Relaxed structures: Fe2Ni3Cu

In Fe2Ni3Cu, every Cu atom was replaced by Pd, Ag, Pt or Au. Each began in the structure of Fe2Ni3Cu, and the atoms and the lattice relaxed within its symmetry.

Fe2Ni3Pd (P4/mmm), spin-polarized, relaxed in r2SCAN:
{"group": "P4/mmm", "cell": {"a": 2.573, "c": 10.671}, "sites": [["Fe", "2g", 0, 0, 0.1614], ["Ni", "1c", 0.5, 0.5, 0], ["Ni", "2h", 0.5, 0.5, 0.3207], ["Pd", "1b", 0, 0, 0.5]]}

Fe2Ni3Pd (P4/mmm), spin-polarized, relaxed in HSE06 (doubtful):
{"group": "P4/mmm", "cell": {"a": 2.765, "c": 9.696}, "sites": [["Fe", "2g", 0, 0, 0.1651], ["Ni", "1c", 0.5, 0.5, 0], ["Ni", "2h", 0.5, 0.5, 0.3179], ["Pd", "1b", 0, 0, 0.5]]}

Fe2Ni3Ag (P4/mmm), spin-polarized, relaxed in r2SCAN (doubtful: it relaxed to a cell whose proportions differ from the given one's by over 8%):
{"group": "P4/mmm", "cell": {"a": 2.693, "c": 10.131}, "sites": [["Ag", "1b", 0, 0, 0.5], ["Fe", "2g", 0, 0, 0.1607], ["Ni", "1c", 0.5, 0.5, 0], ["Ni", "2h", 0.5, 0.5, 0.3074]]}

Fe2Ni3Pt (P4/mmm), spin-polarized, relaxed in r2SCAN:
{"group": "P4/mmm", "cell": {"a": 2.605, "c": 10.564}, "sites": [["Fe", "2g", 0, 0, 0.1606], ["Ni", "1c", 0.5, 0.5, 0], ["Ni", "2h", 0.5, 0.5, 0.3208], ["Pt", "1b", 0, 0, 0.5]]}

Fe2Ni3Pt (P4/mmm), spin-polarized, relaxed in HSE06 (doubtful):
{"group": "P4/mmm", "cell": {"a": 2.761, "c": 9.76}, "sites": [["Fe", "2g", 0, 0, 0.1641], ["Ni", "1c", 0.5, 0.5, 0], ["Ni", "2h", 0.5, 0.5, 0.3187], ["Pt", "1b", 0, 0, 0.5]]}

Fe2Ni3Pt (P4/mmm), spin-polarized, relaxed in HSEsol (doubtful):
{"group": "P4/mmm", "cell": {"a": 2.735, "c": 9.599}, "sites": [["Fe", "2g", 0, 0, 0.1643], ["Ni", "1c", 0.5, 0.5, 0], ["Ni", "2h", 0.5, 0.5, 0.3171], ["Pt", "1b", 0, 0, 0.5]]}

Fe2Ni3Au (P4/mmm), spin-polarized, relaxed in r2SCAN (doubtful: it relaxed to a cell whose proportions differ from the given one's by over 8%):
{"group": "P4/mmm", "cell": {"a": 2.733, "c": 9.91}, "sites": [["Au", "1b", 0, 0, 0.5], ["Fe", "2g", 0, 0, 0.161], ["Ni", "1c", 0.5, 0.5, 0], ["Ni", "2h", 0.5, 0.5, 0.3071]]}

Fe2Ni3Au (P4/mmm), held on the lattice of Fe2Ni3Cu, spin-polarized, relaxed in PBEsol:
{"group": "P4/mmm", "cell": {"a": 2.481, "c": 10.497}, "sites": [["Au", "1b", 0, 0, 0.5], ["Fe", "2g", 0, 0, 0.1578], ["Ni", "1c", 0.5, 0.5, 0], ["Ni", "2h", 0.5, 0.5, 0.3124]]}

Fe2Ni3Au (P4/mmm), held on the lattice of Fe2Ni3Cu, spin-polarized, relaxed in r2SCAN:
{"group": "P4/mmm", "cell": {"a": 2.515, "c": 10.522}, "sites": [["Au", "1b", 0, 0, 0.5], ["Fe", "2g", 0, 0, 0.1576], ["Ni", "1c", 0.5, 0.5, 0], ["Ni", "2h", 0.5, 0.5, 0.3132]]}

Fe2Ni3Au (P4/mmm), held on the lattice of Fe2Ni3Cu, spin-polarized, relaxed in HSE06 (doubtful):
{"group": "P4/mmm", "cell": {"a": 2.572, "c": 10.497}, "sites": [["Au", "1b", 0, 0, 0.5], ["Fe", "2g", 0, 0, 0.1592], ["Ni", "1c", 0.5, 0.5, 0], ["Ni", "2h", 0.5, 0.5, 0.3107]]}

Fe2Ni3Au (P4/mmm), held on the lattice of Fe2Ni3Cu, spin-polarized, relaxed in HSEsol (doubtful):
{"group": "P4/mmm", "cell": {"a": 2.541, "c": 10.337}, "sites": [["Au", "1b", 0, 0, 0.5], ["Fe", "2g", 0, 0, 0.1592], ["Ni", "1c", 0.5, 0.5, 0], ["Ni", "2h", 0.5, 0.5, 0.3109]]}
